Tetragonal Bi5GeS4 from first principles

This crystal was built from Sc5GeS4 (I4/m) by replacing Sc by Bi.

VASP relaxed the cell in r2SCAN, with PBE PAW potentials (S, Ge_d, Bi_d), a 500 eV cutoff, Gaussian smearing of 0.1 eV. A copy was also relaxed with PBEsol (VASP) and the machine-learned potential SevenNet-l3i5.

Computing times, on virtual CPUs of a shared Intel Xeon server
Method | k-points | One run
r2SCAN (VASP) | 7×7×7 | 3 min on 12 CPUs
PBEsol (VASP) | 7×7×7 | 2.3 min on 4 CPUs
r2SCAN-L (VASP) | 7×7×7 | 5.2 min on 6 CPUs
revTPSS (VASP) | 7×7×7 | 3.1 min on 8 CPUs
SevenNet-l3i5 | n/a | under 1 s on 1 CPU
One run is the wall time to compute the 10-atom cell from scratch, at fixed geometry with those k-points, plus any analysis of its bands, orbitals and charges, which differs between methods.

A machine-learned potential finds that this structure, once disturbed, distorts and gains at least 32 meV per atom. The formation energy's elemental references include the S8 molecule. Optical values are for the mean permittivity over polarisations, from direct transitions, broadened by 0.1 eV or more, and lack excitons, local fields and phonons. They have a k-mesh of their own (10×10×10), which can leave them a few per cent off. Free electrons have Gaussian fillings of 0.2 eV here, and an assumed damping of 0.1 eV. In tests on known metals, the reflectance of orange or red light was typically 5 points off, but up to 30 in coloured ones such as copper and gold. In tests on known crystals, the index and extinction at 193 nm were typically 0.1 off, and at times 0.6.

The crystal is tetragonal (I4/m). Its primitive cell in POSCAR format:
Bi5GeS4
1.0
-4.8015 4.8015 2.886
4.8015 -4.8015 2.886
4.8015 4.8015 -2.886
S Bi Ge
4 5 1
Direct
0.1328 0.7336 0.8664
0.8672 0.2664 0.1336
0.2664 0.1328 0.3992
0.7336 0.8672 0.6008
0 0 0
0.2038 0.4076 0.6114
0.7962 0.5924 0.3886
0.5924 0.2038 0.7962
0.4076 0.7962 0.2038
0.5 0.5 0

Property | r2SCAN | PBEsol | SevenNet-l3i5
Formation energy (eV/atom) | −0.060 | −0.109 | −0.130
Volume per atom (Å³) | 26.61 | 25.32 | 25.91
Reflectance at 589 nm (%) | 53.7 | 70.7 | n/a
Refractive index at 589 nm | 2.68 | 2.58 | n/a
Extinction coefficient at 193 nm | 1.57 | 1.39 | n/a
Bulk modulus (GPa) | n/a | n/a | 55

It has no band gap in r2SCAN, and the states at the Fermi level are mainly Bi p.

At 0 K, SevenNet-l3i5 finds a vibration that is very soft or unstable.